Hexagonal V2MoS4Se2 from first principles

V2MoS4Se2 was modelled from W2MoS4Se2 (P-6m2) by replacing W by V.

VASP relaxed the cell in r2SCAN+rVV10, with PBE PAW potentials (S, V_sv, Se, Mo_sv), a 500 eV cutoff, Gaussian smearing of 0.1 eV. That geometry also served for the hybrid HSE06 (VASP) and PBEsol+SOC (VASP). A copy was also relaxed with rev-vdW-DF2 (VASP).

Computing times, on virtual CPUs of a shared Intel Xeon server
Method | k-points | One run
r2SCAN+rVV10 (VASP) | 11×11×2 | 3.6 min on 8 CPUs
rev-vdW-DF2 (VASP) | 11×11×2 | 3.6 min on 8 CPUs
PBEsol+SOC (VASP) | 11×11×2 | 3.2 min on 16 CPUs
TASK (VASP) | 11×11×2 | 19 min on 4 CPUs
HSE06 (VASP) | 10×10×2 | 79 min on 16 CPUs
One run is the wall time to compute the 9-atom cell from scratch, at fixed geometry with those k-points, plus any analysis of its bands, orbitals and charges, which differs between methods. HSE06 (VASP) takes its exact exchange from every second k-point along each axis.

r2SCAN+rVV10 tends to overstate a metal's moments. The formation energy's elemental references include the S8 molecule. HSE06 tends to make a metal's bands too wide and its moments too large, so a GGA is often nearer to measurement. The density of states is a broadened average over interpolated bands, and can be 20% or more from the value at the Fermi level itself. The spins were started parallel, and another order may lie lower.

The crystal is hexagonal (P-6m2). Its primitive cell in POSCAR format:
V2MoS4Se2
1.0
3.223 0 0
-1.6115 2.7912 0
0 0 19.2298
S Se Mo V
4 2 1 2
Direct
0.3333 0.6667 0.2523
0.3333 0.6667 0.7477
0.3333 0.6667 0.4051
0.3333 0.6667 0.5949
0 0 0.0879
0 0 0.9121
0.3333 0.6667 0
0 0 0.3287
0 0 0.6713

Method | Formation energy (eV/atom) | Spin moment per atom (μB) | Volume per atom (Å³) | Density of states at E_F (states/eV per atom)
r2SCAN+rVV10 | −0.976 | 0.22 | 19.22 | 0.22
HSE06 | n/a | 0.23 | n/a | 0.05
rev-vdW-DF2 | −0.904 | 0.16 | 18.60 | 0.51
PBEsol+SOC | n/a | 0.17 | n/a | 0.45

It has no band gap in r2SCAN+rVV10, and the states at the Fermi level are mainly V d. It has none in HSE06 either.